Ca2Mg2Ag5Au3In4 (Cm)

This crystal was derived from CaMgAu4In2 (R-3m) by replacing 62.5% of the Au by Ag in an ordered pattern.

How was it computed?
Structure relaxed by PBEsol in the program VASP. Relaxed separately: the machine-learned potential PET-OMat-S.

Computing times, on virtual CPUs of a shared Intel Xeon server
Method | k-points | One run
PBEsol (VASP) | 6×4×6 | 3.4 min on 6 CPUs
r2SCAN (VASP) | 6×4×6 | 3.2 min on 16 CPUs
mBEEF (VASP) | 6×4×6 | 6.8 min on 8 CPUs
PET-OMat-S | n/a | under 1 s on 1 CPU
One run is the wall time to compute the 16-atom cell from scratch, at fixed geometry with those k-points, plus any analysis of its bands, orbitals and charges, which differs between methods.

The density of states is a broadened average over interpolated bands, and can be 20% or more from the value at the Fermi level itself. The k-mesh alone changes the proportions of a cell here by 2.3%, so axial ratios and single lattice constants are uncertain by about that much. The k-mesh alone can make changes of about 3% in the density of states, so its trend here is hardly resolved.

Where are the atoms?
The crystal is monoclinic (Cm). Its primitive cell in POSCAR format:
Ca2Mg2Ag5Au3In4
1.0
2.3676 -4.1008 0
-7.1828 -4.147 -0.0129
0.0028 2.7355 -7.9846
Mg Ca In Ag Au
2 2 4 5 3
Direct
0.2543 0.7481 0.5085
0.7419 0.25 0.4838
0.0014 0.9932 0.0027
0.5011 0.5082 0.0023
0.6245 0.8795 0.2491
0.1241 0.3706 0.2483
0.8758 0.6244 0.7517
0.3776 0.1257 0.7551
0.8069 0.9447 0.6138
0.3064 0.4275 0.6129
0.9189 0.3055 0.8379
0.0838 0.6906 0.1676
0.5666 0.1941 0.1333
0.6961 0.5713 0.3921
0.1973 0.0581 0.3947
0.4231 0.8086 0.8463

What is known of its stability?
At 0 K, PET-OMat-S finds a vibration that is very soft or unstable. Its PBEsol energy of mixing from CaMgAu4In2 and CaMgAg4In2 in the R-3m structure is −6 meV/atom.

What does the calculation predict?
Property | PBEsol | PET-OMat-S
Formation energy (eV/atom) | −0.343 | −0.343
Volume per atom (Å³) | 19.60 | 20.78
Bulk modulus (GPa) | n/a | 53
Density of states within 0.4 eV of E_F (states/eV per atom) | 0.33 | n/a

It has no band gap in PBEsol.